Au4SnPbSb4 (C2/m)

This crystal was modelled from Au2SnSb2 (R-3m) by replacing 50% of the Sn by Pb in an ordered pattern.

How was it computed?
The DFT code relaxed the cell in PBEsol, with the DFT code's soft PAW datasets, plane waves to 420 eV, Gaussian smearing of 0.1 eV. A copy was also relaxed with the hybrid HSE06, the machine-learned potential PET-OMAD-S and r2SCAN.

Computing times, on virtual CPUs of a shared Intel Xeon server
Method | k-points | One run
PBEsol | 12×7×12 | 3.5 min on 8 CPUs
r2SCAN | 12×7×12 | 2.4 min on 8 CPUs
HSE06 | 11×7×11 | 5.6 min on 16 CPUs
PET-OMAD-S | n/a | under 1 s on 1 CPU
One run is the wall time to compute the 10-atom cell from scratch, at fixed geometry with those k-points, plus any analysis of its bands, orbitals and charges, which differs between methods.

HSE06 tends to make a metal's bands too wide and its moments too large, so a GGA is often nearer to measurement. The density of states is a broadened average over interpolated bands, and can be 20% or more from the value at the Fermi level itself.

Where are the atoms?
The crystal is monoclinic (C2/m). Its primitive cell in POSCAR format:
Au4SnPbSb4
1.0
2.0802 -3.6031 0
6.2232 3.593 -0.0004
-0.0034 -2.404 8.0203
Pb Sn Sb Au
1 1 4 4
Direct
0 0 0
0.5 0.5 0
0.6863 0.1025 0.6273
0.1922 0.6061 0.6157
0.3137 0.8975 0.3727
0.8078 0.3939 0.3843
0.9019 0.6898 0.1962
0.4 0.2094 0.2001
0.0981 0.3102 0.8038
0.6 0.7906 0.7999

What is known of its stability?
At 0 K, PBEsol finds no imaginary vibration at the zone centre.

What does the calculation predict?
Method | Formation energy (eV/atom) | Volume per atom (Å³) | Bulk modulus (GPa) | Density of states within 0.4 eV of E_F (states/eV per atom)
PBEsol | −0.049 | 23.98 | n/a | 0.48
HSE06 | 0.006 | 24.55 | n/a | 0.40
PET-OMAD-S | −0.030 | 24.00 | 75 | n/a
r2SCAN | −0.030 | 24.63 | n/a | 0.44

It has no band gap in PBEsol. It has none in HSE06 either.